PbCdSe2 (Pmn21)

PbCdSe2 was built from PbCdTe2 (Pmn21; itself made from PbSe by substitution) by replacing Te by Se.

Method
Quantum ESPRESSO relaxed the cell in PBE, with GBRV 1.5 ultrasoft PBE pseudopotentials, cutoffs of 45 Ry for the orbitals and 360 Ry for the density, and Gaussian smearing of 0.1 eV. That geometry also served for rSCAN (VASP). A copy was also relaxed with the machine-learned potential PET-MAD-S 1.6.

Computing times, on virtual CPUs of a shared server
Method | k-points | One run
PBE (Quantum ESPRESSO) | 9×3×8 | 3.8 min on 8 CPUs
rSCAN (VASP) | 9×3×8 | not given
PET-MAD-S 1.6 | n/a | under 1 s on 1 CPU
One run is the wall time to compute the 8-atom cell from scratch, at fixed geometry with those k-points, plus any analysis of its bands, orbitals and charges, which differs between methods.

Spin-orbit coupling is left out of the properties listed below, though the crystal holds Pb.

Structure
The crystal is orthorhombic (Pmn21). Its primitive cell in JSON:
{"lattice_angstrom": [[4.4158, 0.0, 0.0], [0.0, 11.4019, 0.0], [0.0, 0.0, 4.6506]], "species": ["Cd", "Cd", "Se", "Se", "Se", "Se", "Pb", "Pb"], "fractional": [[0.0, 0.88, 0.3492], [0.5, 0.12, 0.8492], [0.0, 0.109, 0.1776], [0.0, 0.6469, 0.1967], [0.5, 0.3531, 0.6967], [0.5, 0.891, 0.6776], [0.0, 0.3631, 0.2765], [0.5, 0.6369, 0.7765]]}

Stability
At 0 K, PET-MAD-S 1.6 finds no imaginary vibration in a supercell of 64 atoms.

Properties
Property | Method and value
Band gap (eV) | PBE gives 0.95, rSCAN gives 1.24
Formation energy (eV/atom) | PBE gives −0.513, PET-MAD-S 1.6 gives −0.657
Volume per atom (Å³) | PBE gives 29.27, PET-MAD-S 1.6 gives 28.34
Bulk modulus (GPa) | PET-MAD-S 1.6 gives 19

In PBE the gap is indirect; the valence edge is mainly Se p.